Relaxed structures: Nb2VW

In Nb2VW, one V atom in 8 was replaced by Mn, Fe or Zr. All runs used one cell of 32 atoms, in which the atoms and the lattice relaxed.

Nb2VW (P4/mmm), not the ground state, relaxed in HSE06 (doubtful):
{"group": "P4/mmm", "cell": {"a": 4.511, "c": 3.177}, "sites": [["Nb", "2e", 0, 0.5, 0.5], ["V", "1a", 0, 0, 0], ["W", "1c", 0.5, 0.5, 0]]}

Nb2VW (P4/mmm), not the ground state, relaxed in HSEsol (doubtful):
{"group": "P4/mmm", "cell": {"a": 4.48, "c": 3.153}, "sites": [["Nb", "2e", 0, 0.5, 0.5], ["V", "1a", 0, 0, 0], ["W", "1c", 0.5, 0.5, 0]]}

Mn substituting for V in Nb2VW (P4/mmm), 1 in 8, not the ground state, relaxed in r2SCAN (doubtful):
{"group": "I4/mmm", "cell": {"a": 9.027, "c": 12.756}, "sites": [["Mn", "2a", 0, 0, 0], ["Nb", "16n", 0, 0.2464, 0.1236], ["Nb", "16n", 0, 0.2517, 0.3745], ["V", "2b", 0, 0, 0.5], ["V", "4c", 0, 0.5, 0], ["V", "4d", 0, 0.5, 0.25], ["V", "4e", 0, 0, 0.2528], ["W", "8f", 0.25, 0.25, 0.25], ["W", "8h", 0.2492, 0.2492, 0.5]]}

Mn substituting for V in Nb2VW (P4/mmm), 1 in 8, not the ground state, relaxed in PBEsol (doubtful):
{"group": "I4/mmm", "cell": {"a": 8.955, "c": 12.658}, "sites": [["Mn", "2a", 0, 0, 0], ["Nb", "16n", 0, 0.247, 0.1238], ["Nb", "16n", 0, 0.2513, 0.3746], ["V", "2b", 0, 0, 0.5], ["V", "4c", 0, 0.5, 0], ["V", "4d", 0, 0.5, 0.25], ["V", "4e", 0, 0, 0.2513], ["W", "8f", 0.25, 0.25, 0.25], ["W", "8h", 0.2496, 0.2496, 0.5]]}

Mn substituting for V in Nb2VW (P4/mmm), 1 in 8, not the ground state, relaxed in HSE06 (doubtful):
{"group": "I4/mmm", "cell": {"a": 9.011, "c": 12.682}, "sites": [["Mn", "2a", 0, 0, 0], ["Nb", "16n", 0, 0.2448, 0.1237], ["Nb", "16n", 0, 0.2533, 0.3746], ["V", "2b", 0, 0, 0.5], ["V", "4c", 0, 0.5, 0], ["V", "4d", 0, 0.5, 0.25], ["V", "4e", 0, 0, 0.2578], ["W", "8f", 0.25, 0.25, 0.25], ["W", "8h", 0.2486, 0.2486, 0.5]]}

Fe substituting for V in Nb2VW (P4/mmm), 1 in 8, not the ground state, relaxed in r2SCAN (doubtful):
{"group": "I4/mmm", "cell": {"a": 9.023, "c": 12.754}, "sites": [["Fe", "2a", 0, 0, 0], ["Nb", "16n", 0, 0.2469, 0.1239], ["Nb", "16n", 0, 0.2516, 0.3746], ["V", "2b", 0, 0, 0.5], ["V", "4c", 0, 0.5, 0], ["V", "4d", 0, 0.5, 0.25], ["V", "4e", 0, 0, 0.2521], ["W", "8f", 0.25, 0.25, 0.25], ["W", "8h", 0.2496, 0.2496, 0.5]]}

Fe substituting for V in Nb2VW (P4/mmm), 1 in 8, not the ground state, relaxed in PBEsol (doubtful):
{"group": "I4/mmm", "cell": {"a": 8.951, "c": 12.66}, "sites": [["Fe", "2a", 0, 0, 0], ["Nb", "16n", 0, 0.2474, 0.124], ["Nb", "16n", 0, 0.2514, 0.3746], ["V", "2b", 0, 0, 0.5], ["V", "4c", 0, 0.5, 0], ["V", "4d", 0, 0.5, 0.25], ["V", "4e", 0, 0, 0.2508], ["W", "8f", 0.25, 0.25, 0.25], ["W", "8h", 0.2499, 0.2499, 0.5]]}

Fe substituting for V in Nb2VW (P4/mmm), 1 in 8, not the ground state, relaxed in HSE06 (doubtful):
{"group": "I4/mmm", "cell": {"a": 9.005, "c": 12.683}, "sites": [["Fe", "2a", 0, 0, 0], ["Nb", "16n", 0, 0.2462, 0.1241], ["Nb", "16n", 0, 0.2527, 0.3746], ["V", "2b", 0, 0, 0.5], ["V", "4c", 0, 0.5, 0], ["V", "4d", 0, 0.5, 0.25], ["V", "4e", 0, 0, 0.2554], ["W", "8f", 0.25, 0.25, 0.25], ["W", "8h", 0.2492, 0.2492, 0.5]]}

Zr substituting for V in Nb2VW (P4/mmm), 1 in 8, not the ground state, relaxed in r2SCAN (doubtful):
{"group": "I4/mmm", "cell": {"a": 9.096, "c": 12.807}, "sites": [["Nb", "16n", 0, 0.248, 0.3755], ["Nb", "16n", 0, 0.2572, 0.1277], ["V", "2b", 0, 0, 0.5], ["V", "4c", 0, 0.5, 0], ["V", "4d", 0, 0.5, 0.25], ["V", "4e", 0, 0, 0.2512], ["W", "8f", 0.25, 0.25, 0.25], ["W", "8h", 0.2488, 0.2488, 0.5], ["Zr", "2a", 0, 0, 0]]}

Zr substituting for V in Nb2VW (P4/mmm), 1 in 8, not the ground state, relaxed in PBEsol (doubtful):
{"group": "I4/mmm", "cell": {"a": 9.023, "c": 12.703}, "sites": [["Nb", "16n", 0, 0.2482, 0.3754], ["Nb", "16n", 0, 0.2567, 0.1275], ["V", "2b", 0, 0, 0.5], ["V", "4c", 0, 0.5, 0], ["V", "4d", 0, 0.5, 0.25], ["V", "4e", 0, 0, 0.2513], ["W", "8f", 0.25, 0.25, 0.25], ["W", "8h", 0.2486, 0.2486, 0.5], ["Zr", "2a", 0, 0, 0]]}

Zr substituting for V in Nb2VW (P4/mmm), 1 in 8, not the ground state, relaxed in HSE06 (doubtful):
{"group": "I4/mmm", "cell": {"a": 9.082, "c": 12.725}, "sites": [["Nb", "16n", 0, 0.2468, 0.3758], ["Nb", "16n", 0, 0.2587, 0.128], ["V", "2b", 0, 0, 0.5], ["V", "4c", 0, 0.5, 0], ["V", "4d", 0, 0.5, 0.25], ["V", "4e", 0, 0, 0.2521], ["W", "8f", 0.25, 0.25, 0.25], ["W", "8h", 0.249, 0.249, 0.5], ["Zr", "2a", 0, 0, 0]]}

Zr substituting for V in Nb2VW (P4/mmm), 1 in 8, not the ground state, relaxed in HSEsol (doubtful):
{"group": "I4/mmm", "cell": {"a": 9.018, "c": 12.628}, "sites": [["Nb", "16n", 0, 0.2472, 0.3756], ["Nb", "16n", 0, 0.2582, 0.1278], ["V", "2b", 0, 0, 0.5], ["V", "4c", 0, 0.5, 0], ["V", "4d", 0, 0.5, 0.25], ["V", "4e", 0, 0, 0.2522], ["W", "8f", 0.25, 0.25, 0.25], ["W", "8h", 0.2488, 0.2488, 0.5], ["Zr", "2a", 0, 0, 0]]}
